Relaxed structures: Pb4AsTe2Br

The As and Te atoms of Pb4AsTe2Br were arranged in different patterns on the sites that they share. All patterns used one cell of 16 atoms with 6 of these sites, and the atoms and the lattice relaxed.

Pb4AsTe2Br (P-1), C2/m order, relaxed in PBE (VASP):
{"group": "P-1", "cell": {"a": 4.526, "b": 7.918, "c": 8.029, "alpha": 79.26, "beta": 89.99, "gamma": 73.45}, "sites": [["As", "1a", 0, 0, 0], ["Br", "1f", 0.5, 0, 0.5], ["Pb", "2i", 0.1254, 0.7487, 0.3414], ["Pb", "2i", 0.3875, 0.2239, 0.0981], ["Te", "2i", 0.2482, 0.5036, 0.7496]]}

Pb4AsTe2Br (P1), Cm order, relaxed in PBE (VASP):
16
Lattice="-7.6341 2.2675 0.0281 -0.0045 9.0547 -0.0015 1.4198 -4.5268 -7.823" pbc="T T T"
Pb -0.876 -2.258 -6.78
Pb -0.878 2.27 -6.781
As -2.741 0.002 -5.86
As -2.743 4.529 -5.861
Pb -4.544 2.27 -5.071
Pb -4.546 6.797 -5.072
Br -6.908 0.002 -3.916
Br -6.91 4.529 -3.917
Pb -1.481 0.001 -3.02
Pb -1.483 4.528 -3.021
Te -3.417 2.264 -1.958
Te -3.419 6.791 -1.959
Pb -5.551 4.53 -0.647
Pb -5.553 9.057 -0.648
Te -0.059 4.526 -0.019
Te -0.062 9.053 -0.02
